Relaxed structures: MgTe

In MgTe, one Mg atom in 18 was replaced by Y, Rh or Re. All runs used one cell of 36 atoms, in which the atoms and the lattice relaxed.

Y substituting for Mg in MgTe (P63/mmc), 1 in 18, spin-polarized, relaxed in r2SCAN (VASP):
{"group": "R-3m", "cell": {"a": 12.666, "c": 20.695}, "sites": [["Mg", "3b", 0, 0, 0.5], ["Mg", "6c", 0, 0, 0.17], ["Mg", "6c", 0, 0, 0.3334], ["Mg", "18f", 0, 0.3343, 0], ["Mg", "18g", 0, 0.3291, 0.5], ["Te", "18h", 0.107, 0.5535, 0.5809], ["Te", "18h", 0.1104, 0.5552, 0.9166], ["Te", "18h", 0.1109, 0.2218, 0.584], ["Y", "3a", 0, 0, 0]]}

Y substituting for Mg in MgTe (P63/mmc), 1 in 18, spin-polarized, relaxed in PBEsol (VASP):
{"group": "R-3m", "cell": {"a": 12.583, "c": 20.534}, "sites": [["Mg", "3b", 0, 0, 0.5], ["Mg", "6c", 0, 0, 0.1694], ["Mg", "6c", 0, 0, 0.333], ["Mg", "18f", 0, 0.3337, 0], ["Mg", "18g", 0, 0.3289, 0.5], ["Te", "18h", 0.1074, 0.5537, 0.5808], ["Te", "18h", 0.1103, 0.5551, 0.9165], ["Te", "18h", 0.1108, 0.2217, 0.5842], ["Y", "3a", 0, 0, 0]]}

Rh substituting for Mg in MgTe (P63/mmc), 1 in 18, spin-polarized, relaxed in r2SCAN (VASP):
{"group": "R-3m", "cell": {"a": 12.588, "c": 20.379}, "sites": [["Mg", "3b", 0, 0, 0.5], ["Mg", "6c", 0, 0, 0.1633], ["Mg", "6c", 0, 0, 0.3332], ["Mg", "18f", 0, 0.3342, 0], ["Mg", "18g", 0, 0.333, 0.5], ["Rh", "3a", 0, 0, 0], ["Te", "18h", 0.1083, 0.2166, 0.9212], ["Te", "18h", 0.1106, 0.2212, 0.2492], ["Te", "18h", 0.1108, 0.2216, 0.5832]]}

Rh substituting for Mg in MgTe (P63/mmc), 1 in 18, spin-polarized, relaxed in PBEsol (VASP):
{"group": "R-3m", "cell": {"a": 12.505, "c": 20.222}, "sites": [["Mg", "3b", 0, 0, 0.5], ["Mg", "6c", 0, 0, 0.1634], ["Mg", "6c", 0, 0, 0.334], ["Mg", "18f", 0, 0.335, 0], ["Mg", "18g", 0, 0.3349, 0.5], ["Rh", "3a", 0, 0, 0], ["Te", "18h", 0.1072, 0.2144, 0.9228], ["Te", "18h", 0.1102, 0.2204, 0.2491], ["Te", "18h", 0.1111, 0.2221, 0.5828]]}

Re substituting for Mg in MgTe (P63/mmc), 1 in 18, spin-polarized, relaxed in r2SCAN (VASP):
{"group": "R-3m", "cell": {"a": 12.611, "c": 20.272}, "sites": [["Mg", "3b", 0, 0, 0.5], ["Mg", "6c", 0, 0, 0.157], ["Mg", "6c", 0, 0, 0.3323], ["Mg", "18f", 0, 0.3376, 0], ["Mg", "18g", 0, 0.3329, 0.5], ["Re", "3a", 0, 0, 0], ["Te", "18h", 0.1096, 0.2192, 0.9245], ["Te", "18h", 0.1098, 0.2196, 0.2469], ["Te", "18h", 0.1103, 0.2205, 0.5833]]}

Re substituting for Mg in MgTe (P63/mmc), 1 in 18, spin-polarized, relaxed in PBEsol (VASP):
{"group": "R-3m", "cell": {"a": 12.533, "c": 20.123}, "sites": [["Mg", "3b", 0, 0, 0.5], ["Mg", "6c", 0, 0, 0.1569], ["Mg", "6c", 0, 0, 0.3332], ["Mg", "18f", 0, 0.3395, 0], ["Mg", "18g", 0, 0.3349, 0.5], ["Re", "3a", 0, 0, 0], ["Te", "18h", 0.1091, 0.2183, 0.2465], ["Te", "18h", 0.1093, 0.2186, 0.9262], ["Te", "18h", 0.1105, 0.221, 0.5829]]}
